Triclinic Al2GaSbAs2 from first principles

Al2GaSbAs2 was modelled from In2GaP3 (R3; itself made from InP by substitution) by replacing In by Al, then replacing P by Sb, then replacing 66.7% of the Sb by As in an ordered pattern.

Method
HSE06: hybrid DFT (our DFT code), gave the structure
r2SCAN: meta-GGA DFT (our DFT code), relaxed for itself
MACE-MPA-0: machine-learned potential, relaxed for itself

Computing times, on virtual CPUs of a shared AMD EPYC server
Method | k-points | One run
HSE06 (our DFT code) | 3×3×3 | 82 s on 2 CPUs
r2SCAN (our DFT code) | 4×4×4 | 1.9 min on 1 CPU
TASK (VASP) | 4×4×4 | not given
TPSS (VASP) | 4×4×4 | not given
DD-r2SCANH (VASP) | 3×3×3 | not given
MACE-MPA-0 | n/a | under 1 s on 1 CPU
One run is the wall time to compute the 12-atom cell from scratch, at fixed geometry with those k-points, plus any analysis of its bands, orbitals and charges, which differs between methods. One run of DD-r2SCANH (VASP) leaves out the run for its permittivity. Semilocal runs correct the energies, forces and stresses of HSE06 (our DFT code) for a coarse k-mesh, and a single run's time leaves them out.

Spin-orbit coupling is left out of the properties listed below, though the crystal holds Sb.

Structure
The crystal is triclinic (P1). Its primitive cell in extended XYZ format, in Å:
12
Lattice="3.5743 2.0568 6.7795 -3.5554 2.0542 6.7704 0.0071 -4.1226 6.7785" pbc="T T T"
As -0.001 0.023 12.739
As -1.152 2.019 9.266
As 2.358 -0.016 9.355
As 0.044 0 5.878
Sb 0.008 -0.032 19.5
Sb -1.167 -2.041 9.32
Ga -0.099 -0.04 16.885
Ga 0.077 -0.095 3.368
Al 0.057 0.105 10.257
Al -1.052 2.039 6.762
Al 2.305 -0.098 6.866
Al 2.344 0.124 13.471

Properties
Band gap (eV): HSE06 gives 1.52, r2SCAN gives 1.22
Formation energy (eV/atom): HSE06 gives −0.446, r2SCAN gives −0.438, MACE-MPA-0 gives −0.334
Volume per atom (Å³): HSE06 gives 24.87, r2SCAN gives 24.83, MACE-MPA-0 gives 25.39
Bulk modulus (GPa): MACE-MPA-0 gives 64

In HSE06 the gap is direct. PBEsol in our DFT code disagrees on the band gap, giving 0.76 eV. LDA in the program GPAW disagrees on the band gap, giving 0.81 eV.

Stability
At 0 K, HSE06 finds no imaginary vibration at the zone centre. Its HSE06 energy of mixing from Al2GaSb3 and Al2GaAs3 in the R3 structure is +19 meV/atom.